Relaxed structures: HfZr3O8

In HfZr3O8, every O atom was replaced by S or Se. Each began in the structure of HfZr3O8, and the atoms and the lattice relaxed within its symmetry.

HfZr3S8 (C2/m), relaxed in r2SCAN (VASP):
{"group": "C2/m", "cell": {"a": 14.911, "b": 4.696, "c": 6.701, "beta": 90.42}, "sites": [["Hf", "2a", 0, 0, 0], ["S", "4i", 0.0678, 0, 0.6579], ["S", "4i", 0.0701, 0.5, 0.1464], ["S", "4i", 0.1787, 0.5, 0.594], ["S", "4i", 0.1805, 0, 0.1032], ["Zr", "2d", 0, 0.5, 0.5], ["Zr", "4i", 0.2478, 0.5, 0.2486]]}

HfZr3Se8 (C2/m), relaxed in r2SCAN (VASP):
{"group": "C2/m", "cell": {"a": 16.267, "b": 3.859, "c": 12.157, "beta": 124.87}, "sites": [["Hf", "2a", 0, 0, 0], ["Se", "4i", 0.0189, 0.5, 0.1651], ["Se", "4i", 0.0944, 0, 0.6837], ["Se", "4i", 0.1682, 0.5, 0.4997], ["Se", "4i", 0.1958, 0, 0.1316], ["Zr", "2d", 0, 0.5, 0.5], ["Zr", "4i", 0.2223, 0.5, 0.3058]]}

HfZr3Se8 (C2/m), relaxed in PBEsol (VASP):
{"group": "C2/m", "cell": {"a": 16.031, "b": 3.787, "c": 11.962, "beta": 124.83}, "sites": [["Hf", "2a", 0, 0, 0], ["Se", "4i", 0.0167, 0.5, 0.1671], ["Se", "4i", 0.0956, 0, 0.6878], ["Se", "4i", 0.1679, 0.5, 0.4978], ["Se", "4i", 0.1972, 0, 0.1282], ["Zr", "2d", 0, 0.5, 0.5], ["Zr", "4i", 0.221, 0.5, 0.304]]}
